Al4NP2Sb (Pm)

This crystal was modelled from Ga4NP2Sb (Pm; itself made from GaP by substitution) by replacing Ga by Al.

We optimised the atoms and lattice with plane-wave r2SCAN in VASP, keeping the symmetry. For comparison we relaxed it with PBEsol (VASP) and the machine-learned potential PET-MAD-S 1.6.

Computing times, on virtual CPUs of a shared Intel Xeon server
Method | k-points | One run
r2SCAN (VASP) | 6×11×6 | 5.2 min on 2 CPUs
PBEsol (VASP) | 6×11×6 | 3.3 min on 1 CPU
HSE06 (VASP) | 6×10×6 | 23 min on 16 CPUs
PET-MAD-S 1.6 | n/a | under 1 s on 1 CPU
One run is the wall time to compute the 8-atom cell from scratch, at fixed geometry with those k-points, plus any analysis of its bands, orbitals and charges, which differs between methods. HSE06 (VASP) takes its exact exchange from every second k-point along each axis.

The formation energy's elemental references include orthorhombic P. The density of states is a broadened average over interpolated bands, and can be 20% or more from the value at the Fermi level itself.

The crystal is monoclinic (Pm). Its primitive cell in extended XYZ format, in Å:
8
Lattice="6.5728 0 -0.0189 0 3.7262 0 -2.2081 0 6.2962" pbc="T T T"
N 2.197 0 5.483
P 0.031 0 2.324
P -1.115 1.863 5.537
Al 4.106 0 6.157
Al 1.31 1.863 5.984
Al 2.031 0 3.559
Al -0.97 1.863 3.237
Sb 3.271 1.863 2.282

At 0 K, PET-MAD-S 1.6 finds no imaginary vibration in a supercell of 64 atoms.

Property | r2SCAN | PBEsol | PET-MAD-S 1.6
Formation energy (eV/atom) | −0.492 | −0.381 | −0.480
Volume per atom (Å³) | 19.26 | 19.05 | 19.32
Bulk modulus (GPa) | n/a | n/a | 81
Density of states at E_F (states/eV per atom) | 0.13 | 0.16 | n/a

It has no band gap in r2SCAN. It has none in HSE06 either.